Relaxed structures: LaPd2Au

In LaPd2Au, every Pd atom was replaced by Cu or Pt. Each began in the structure of LaPd2Au, and the atoms and the lattice relaxed within its symmetry.

LaPd2Au (P4/mmm), relaxed in PBEsol (our DFT code):
{"group": "P4/mmm", "cell": {"a": 4.299, "c": 4.066}, "sites": [["Au", "1c", 0.5, 0.5, 0], ["La", "1a", 0, 0, 0], ["Pd", "2e", 0, 0.5, 0.5]]}

LaPd2Au (P4/mmm), relaxed in LDA (GPAW):
{"group": "P4/mmm", "cell": {"a": 4.269, "c": 4.037}, "sites": [["Au", "1c", 0.5, 0.5, 0], ["La", "1a", 0, 0, 0], ["Pd", "2e", 0, 0.5, 0.5]]}

LaPd2Au (P4/mmm), relaxed in vdW-DF3-opt1 (Quantum ESPRESSO):
{"group": "P4/mmm", "cell": {"a": 4.324, "c": 4.094}, "sites": [["Au", "1c", 0.5, 0.5, 0], ["La", "1a", 0, 0, 0], ["Pd", "2e", 0, 0.5, 0.5]]}

LaPd2Au (P4/mmm), relaxed in r2SCAN+D3(BJ)-ATM+SOC (our DFT code):
{"group": "P4/mmm", "cell": {"a": 4.335, "c": 4.097}, "sites": [["Au", "1c", 0.5, 0.5, 0], ["La", "1a", 0, 0, 0], ["Pd", "2e", 0, 0.5, 0.5]]}

LaPd2Au (P4/mmm), relaxed in HSE06 (our DFT code):
{"group": "P4/mmm", "cell": {"a": 4.352, "c": 4.126}, "sites": [["Au", "1c", 0.5, 0.5, 0], ["La", "1a", 0, 0, 0], ["Pd", "2e", 0, 0.5, 0.5]]}

LaCu2Au (P4/mmm), unstable to distortion according to a learned potential, relaxed in PBEsol (our DFT code):
{"group": "P4/mmm", "cell": {"a": 4.286, "c": 4.215}, "sites": [["Au", "1c", 0.5, 0.5, 0], ["Cu", "2e", 0, 0.5, 0.5], ["La", "1a", 0, 0, 0]]}

LaCu2Au (P4/mmm), unstable to distortion according to a learned potential, relaxed in LDA (GPAW):
{"group": "P4/mmm", "cell": {"a": 4.285, "c": 4.088}, "sites": [["Au", "1c", 0.5, 0.5, 0], ["Cu", "2e", 0, 0.5, 0.5], ["La", "1a", 0, 0, 0]]}

LaCu2Au (P4/mmm), unstable to distortion according to a learned potential, relaxed in vdW-DF3-opt1 (Quantum ESPRESSO):
{"group": "P4/mmm", "cell": {"a": 4.311, "c": 4.221}, "sites": [["Au", "1c", 0.5, 0.5, 0], ["Cu", "2e", 0, 0.5, 0.5], ["La", "1a", 0, 0, 0]]}

LaCu2Au (P4/mmm), unstable to distortion according to a learned potential, relaxed in r2SCAN+D3(BJ)-ATM+SOC (our DFT code):
{"group": "P4/mmm", "cell": {"a": 4.285, "c": 4.328}, "sites": [["Au", "1c", 0.5, 0.5, 0], ["Cu", "2e", 0, 0.5, 0.5], ["La", "1a", 0, 0, 0]]}

LaCu2Au (P4/mmm), unstable to distortion according to a learned potential, relaxed in HSE06 (our DFT code):
{"group": "P4/mmm", "cell": {"a": 4.326, "c": 4.49}, "sites": [["Au", "1c", 0.5, 0.5, 0], ["Cu", "2e", 0, 0.5, 0.5], ["La", "1a", 0, 0, 0]]}

LaPt2Au (P4/mmm), relaxed in PBEsol (our DFT code):
{"group": "P4/mmm", "cell": {"a": 4.283, "c": 4.113}, "sites": [["Au", "1c", 0.5, 0.5, 0], ["La", "1a", 0, 0, 0], ["Pt", "2e", 0, 0.5, 0.5]]}

LaPt2Au (P4/mmm), relaxed in LDA (GPAW):
{"group": "P4/mmm", "cell": {"a": 4.258, "c": 4.087}, "sites": [["Au", "1c", 0.5, 0.5, 0], ["La", "1a", 0, 0, 0], ["Pt", "2e", 0, 0.5, 0.5]]}

LaPt2Au (P4/mmm), relaxed in vdW-DF3-opt1 (Quantum ESPRESSO):
{"group": "P4/mmm", "cell": {"a": 4.309, "c": 4.134}, "sites": [["Au", "1c", 0.5, 0.5, 0], ["La", "1a", 0, 0, 0], ["Pt", "2e", 0, 0.5, 0.5]]}

LaPt2Au (P4/mmm), relaxed in r2SCAN+D3(BJ)-ATM+SOC (our DFT code):
{"group": "P4/mmm", "cell": {"a": 4.316, "c": 4.144}, "sites": [["Au", "1c", 0.5, 0.5, 0], ["La", "1a", 0, 0, 0], ["Pt", "2e", 0, 0.5, 0.5]]}

LaPt2Au (P4/mmm), relaxed in HSE06 (our DFT code):
{"group": "P4/mmm", "cell": {"a": 4.327, "c": 4.149}, "sites": [["Au", "1c", 0.5, 0.5, 0], ["La", "1a", 0, 0, 0], ["Pt", "2e", 0, 0.5, 0.5]]}

LaCu2Au (P4/mmm), held on the lattice of LaPd2Au, relaxed in r2SCAN (our DFT code):
{"group": "P4/mmm", "cell": {"a": 4.354, "c": 4.12}, "sites": [["Au", "1c", 0.5, 0.5, 0], ["Cu", "2e", 0, 0.5, 0.5], ["La", "1a", 0, 0, 0]]}

LaCu2Au (P4/mmm), held on the lattice of LaPd2Au, relaxed in PBEsol (our DFT code):
{"group": "P4/mmm", "cell": {"a": 4.299, "c": 4.066}, "sites": [["Au", "1c", 0.5, 0.5, 0], ["Cu", "2e", 0, 0.5, 0.5], ["La", "1a", 0, 0, 0]]}

LaCu2Au (P4/mmm), held on the lattice of LaPd2Au, relaxed in LDA (GPAW):
{"group": "P4/mmm", "cell": {"a": 4.269, "c": 4.037}, "sites": [["Au", "1c", 0.5, 0.5, 0], ["Cu", "2e", 0, 0.5, 0.5], ["La", "1a", 0, 0, 0]]}

LaCu2Au (P4/mmm), held on the lattice of LaPd2Au, relaxed in vdW-DF3-opt1 (Quantum ESPRESSO):
{"group": "P4/mmm", "cell": {"a": 4.324, "c": 4.094}, "sites": [["Au", "1c", 0.5, 0.5, 0], ["Cu", "2e", 0, 0.5, 0.5], ["La", "1a", 0, 0, 0]]}

LaCu2Au (P4/mmm), held on the lattice of LaPd2Au, relaxed in r2SCAN+D3(BJ)-ATM+SOC (our DFT code):
{"group": "P4/mmm", "cell": {"a": 4.335, "c": 4.098}, "sites": [["Au", "1c", 0.5, 0.5, 0], ["Cu", "2e", 0, 0.5, 0.5], ["La", "1a", 0, 0, 0]]}

LaCu2Au (P4/mmm), held on the lattice of LaPd2Au, relaxed in HSE06 (our DFT code):
{"group": "P4/mmm", "cell": {"a": 4.352, "c": 4.126}, "sites": [["Au", "1c", 0.5, 0.5, 0], ["Cu", "2e", 0, 0.5, 0.5], ["La", "1a", 0, 0, 0]]}
